Relaxed structures: InBP2

The outermost plane of P on both faces of a (11-20) film of InBP2 was replaced by N, As or Sb. The film has 16 atoms in its cell. They relaxed, at the in-plane lattice that an earlier step gave it.

A (11-20) film of InBP2, about 7 Å thick (on the ordered crystal's own axes), relaxed in PBE (Quantum ESPRESSO):
16
Lattice="6.3568 0 0 0 6.3264 0 0 0 18.4797" pbc="T T F"
P 4.998 5.388 6.044
In 0.111 3.437 6.614
P 2.674 3.18 6.776
B 3.43 4.987 7.054
In 0.003 6.261 8.076
P 5.201 2.133 8.339
P 2.628 6.283 8.34
B 3.205 2.073 8.412
P 2.628 3.119 10.139
B 3.205 5.236 10.067
P 5.201 5.296 10.141
In 0.003 3.098 10.404
B 3.43 1.823 11.426
P 2.674 0.016 11.704
In 0.111 0.273 11.866
P 4.998 2.225 12.435

A (11-20) film of InBP2, about 7 Å thick (on the ordered crystal's own axes), with N for the outermost P, relaxed in PBE (Quantum ESPRESSO):
16
Lattice="6.3568 0 0 0 6.3264 0 0 0 19.3961" pbc="T T F"
In 0.103 3.56 7.114
P 2.689 3.237 7.151
N 4.993 5.137 7.266
B 3.648 4.99 7.569
P 5.13 2.106 8.648
In 6.294 6.25 8.662
B 3.126 2.141 8.839
P 2.621 6.319 8.804
P 2.621 3.156 10.593
B 3.126 5.304 10.557
In 6.294 3.087 10.734
P 5.13 5.27 10.748
B 3.648 1.827 11.827
N 4.993 1.974 12.13
P 2.689 0.074 12.245
In 0.103 0.397 12.282

A (11-20) film of InBP2, about 7 Å thick (on the ordered crystal's own axes), with As for the outermost P, relaxed in PBE (Quantum ESPRESSO):
16
Lattice="6.3568 0 0 0 6.3264 0 0 0 19.3961" pbc="T T F"
As 5.004 5.447 6.33
In 0.114 3.424 7.056
P 2.681 3.163 7.247
B 3.392 4.984 7.508
In 0.007 6.255 8.517
P 5.211 2.135 8.81
P 2.627 6.275 8.804
B 3.213 2.058 8.877
B 3.213 5.222 10.519
P 2.627 3.111 10.593
P 5.211 5.298 10.586
In 0.007 3.092 10.88
B 3.392 1.821 11.888
P 2.681 0 12.149
In 0.114 0.261 12.34
As 5.004 2.284 13.066

A (11-20) film of InBP2, about 7 Å thick (on the ordered crystal's own axes), with Sb for the outermost P, relaxed in PBE (Quantum ESPRESSO):
16
Lattice="6.3568 0 0 0 6.3264 0 0 0 19.3961" pbc="T T F"
Sb 5.004 5.537 6.047
In 0.13 3.386 7.01
P 2.705 3.132 7.249
B 3.326 4.99 7.483
In 0.014 6.248 8.491
P 5.225 2.142 8.825
P 2.627 6.262 8.817
B 3.218 2.045 8.885
B 3.218 5.208 10.512
P 2.627 3.098 10.58
P 5.225 5.305 10.571
In 0.014 3.085 10.905
B 3.326 1.827 11.913
P 2.705 6.295 12.147
In 0.13 0.222 12.386
Sb 5.004 2.374 13.349
